Hexagonal NaAcSbH from first principles

NaAcSbH was derived from LiAcSbH (P3m1) by replacing Li by Na.

How was it computed?
Our DFT code relaxed the cell in HSE06, with our DFT code's soft PAW datasets, plane waves to 590 eV, Gaussian smearing of 0.02 eV. That geometry also served for r2SCAN+SOC (VASP). A copy was also relaxed with r2SCAN (our DFT code).

Computing times, on virtual CPUs of a shared AMD EPYC server
Method | k-points | One run
HSE06 (our DFT code) | 8×8×7 | 54 s on 6 CPUs
HSE06 (VASP) | 4×4×4 | not given
r2SCAN (our DFT code) | 8×8×7 | 43 s on 1 CPU
r2SCAN+SOC (VASP) | 8×8×7 | not given
TASK (VASP) | 8×8×7 | not given
DSH+SOC (our DFT code) | 4×4×4 | 7.5 min on 4 CPUs
One run is the wall time to compute the 4-atom cell from scratch, at fixed geometry with those k-points, plus any analysis of its bands, orbitals and charges, which differs between methods. One run of DSH+SOC (our DFT code) leaves out the run for its permittivity. Semilocal runs correct the energies, forces and stresses of HSE06 (VASP) for a coarse k-mesh, and a single run's time leaves them out.

Where are the atoms?
The crystal is hexagonal (P-6m2). Its primitive cell in extended XYZ format, in Å:
4
Lattice="0 4.195 2.422 0 -4.195 2.422 4.628 0 0" pbc="T T T"
H 2.162 0 0
Na 4.476 0 0
Sb 4.476 1.398 2.422
Ac 2.162 -1.398 2.422

Na has 2 H at 2.31 and 3 Sb at 2.80 Å; Ac has 3 H at 2.80 Å.

What does the calculation predict?
Property | HSE06 | r2SCAN | r2SCAN+SOC
Band gap (eV) | 1.22 | 1.10 | 1.01
Formation energy (eV/atom) | −0.782 | −0.831 | n/a
Volume per atom (Å³) | 23.51 | 23.74 | n/a
Harmonic-mean electron mass (m_e) | n/a | 0.272 | n/a
Harmonic-mean hole mass (m_e) | n/a | 0.75 | n/a

In HSE06 the gap is direct; the valence edge is mainly Sb p. PBEsol in our DFT code disagrees on the band gap, giving 0.58 eV. TASK in the program VASP disagrees on the band gap, giving 1.62 eV.

What is known of its stability?
At 0 K, HSE06 finds no imaginary vibration at the zone centre, though the machine-learned potential SevenNet-l3i5+D3(BJ) finds a vibration that is very soft or unstable.